Ti3Ni4Ge2Sn2 (Immm)

Ti3Ni4Ge2Sn2 was modelled from Ti3Ni4Ge2Si2 (Immm) by replacing Si by Sn.

Method
VASP relaxed the cell in r2SCAN, with PBE PAW potentials (Ti_sv, Ni, Ge_d, Sn_d), a 500 eV cutoff, Gaussian smearing of 0.1 eV. A copy was also relaxed with PBEsol (VASP) and the machine-learned potential SevenNet-l3i5.

Computing times, on virtual CPUs of a shared Intel Xeon server
Method | k-points | One run
r2SCAN (VASP) | 8×8×8 | 3.4 min on 16 CPUs
PBEsol (VASP) | 8×8×8 | 2.1 min on 8 CPUs
TM (VASP) | 8×8×8 | 13 min on 8 CPUs
SevenNet-l3i5 | n/a | under 1 s on 1 CPU
One run is the wall time to compute the 11-atom cell from scratch, at fixed geometry with those k-points, plus any analysis of its bands, orbitals and charges, which differs between methods.

A machine-learned potential finds that this structure, once disturbed, distorts and gains at least 50 meV per atom. The properties listed below are for a state with no moment on Ni. The density of states is a broadened average over interpolated bands, and can be 20% or more from the value at the Fermi level itself.

Structure
The crystal is orthorhombic (Immm). Its primitive cell in POSCAR format:
Ti3Ni4Ge2Sn2
1.0
0 -3.9228 0
-6.5057 0 0
3.2528 1.9614 -6.5756
Sn Ti Ni Ge
2 3 4 2
Direct
0.7822 0.7822 0.5644
0.2178 0.2178 0.4356
0 0 0
0.1175 0.6175 0.235
0.8825 0.3825 0.765
0.6635 0.9623 0.327
0.3365 0.0377 0.673
0.6635 0.3648 0.327
0.3365 0.6352 0.673
0.5 0.6979 0
0.5 0.3021 0

Properties
Property | Method and value
Formation energy (eV/atom) | r2SCAN gives −0.378, PBEsol gives −0.424, SevenNet-l3i5 gives −0.416
Volume per atom (Å³) | r2SCAN gives 15.26, PBEsol gives 15.02, SevenNet-l3i5 gives 15.43
Density of states within 0.4 eV of E_F (states/eV per atom) | r2SCAN gives 0.67, PBEsol gives 0.72

It has no band gap in r2SCAN, and the states at the Fermi level are mainly Ti d and Ni d.

Stability
At 0 K, SevenNet-l3i5 finds it unstable, with imaginary vibration at the zone centre (down to 62i cm⁻¹).